Relaxed structures: CuTaS3

Films of CuTaS3 with (001) faces were cut to different thicknesses. Each has the bulk's composition, and bare surfaces. The in-plane lattice was held at the bulk's, and all atoms relaxed.

CuTaS3 (Pnma), relaxed in PBEsol (GPAW):
{"group": "Pnma", "cell": {"a": 9.39, "b": 3.474, "c": 11.697}, "sites": [["Cu", "4c", 0.2249, 0.25, 0.2874], ["S", "4c", 0.0767, 0.75, 0.326], ["S", "4c", 0.0828, 0.75, 0.9033], ["S", "4c", 0.2177, 0.75, 0.5989], ["Ta", "4c", 0.1073, 0.75, 0.1309]]}

The (001) surface of CuTaS3 (Pnma), 5.8 Å film, relaxed in PBEsol (GPAW):
10
Lattice="9.3904 0 0 0 3.474 0 0 0 16.58" pbc="T T F"
S 8.682 0.868 6.398
S 2.515 0.868 6.558
Ta 0.886 2.605 7.099
S 5.509 2.605 7.232
Cu 6.9 0.868 7.758
Cu 2.205 0.868 8.822
S 0.814 2.605 9.348
Ta 5.581 2.605 9.481
S 7.21 0.868 10.022
S 3.987 0.868 10.182

The (001) surface of CuTaS3 (Pnma), 11.7 Å film, relaxed in PBEsol (GPAW):
20
Lattice="9.3904 0 0 0 3.474 0 0 0 22.4222" pbc="T T F"
S 8.541 0.868 6.395
S 2.394 0.868 6.499
Ta 0.761 2.605 7.048
S 5.373 2.605 7.375
Cu 6.777 0.868 7.809
Cu 2.096 0.868 8.759
S 0.718 2.605 9.3
Ta 5.679 2.605 9.649
S 7.317 0.868 10.018
S 3.903 0.868 10.09
S 5.487 2.605 12.332
S 2.073 2.605 12.404
Ta 3.711 0.868 12.773
S 8.673 0.868 13.122
Cu 7.294 2.605 13.663
Cu 2.614 2.605 14.614
S 4.018 0.868 15.047
Ta 8.63 0.868 15.374
S 6.997 2.605 15.924
S 0.85 2.605 16.027

The (001) surface of CuTaS3 (Pnma), 17.5 Å film, relaxed in PBEsol (GPAW):
30
Lattice="9.3904 0 0 0 3.474 0 0 0 28.2644" pbc="T T F"
S 8.583 0.868 6.39
S 2.437 0.868 6.485
Ta 0.804 2.605 7.038
S 5.425 2.605 7.378
Cu 6.828 0.868 7.815
Cu 2.142 0.868 8.747
S 0.764 2.605 9.289
Ta 5.73 2.605 9.652
S 7.365 0.868 10.028
S 3.947 0.868 10.079
S 5.52 2.605 12.33
S 2.096 2.605 12.385
Ta 3.742 0.868 12.75
S 8.728 0.868 13.233
Cu 7.334 2.605 13.678
Cu 2.638 2.605 14.587
S 4.032 0.868 15.032
Ta 8.437 0.868 15.514
S 0.825 2.605 15.935
S 6.791 2.605 15.879
S 2.67 0.868 18.236
S 8.642 0.868 18.185
Ta 1.035 2.605 18.612
S 5.459 2.605 18.975
Cu 6.837 0.868 19.517
Cu 2.133 0.868 20.449
S 0.729 2.605 20.886
Ta 5.5 2.605 21.227
S 7.132 0.868 21.779
S 3.888 0.868 21.874
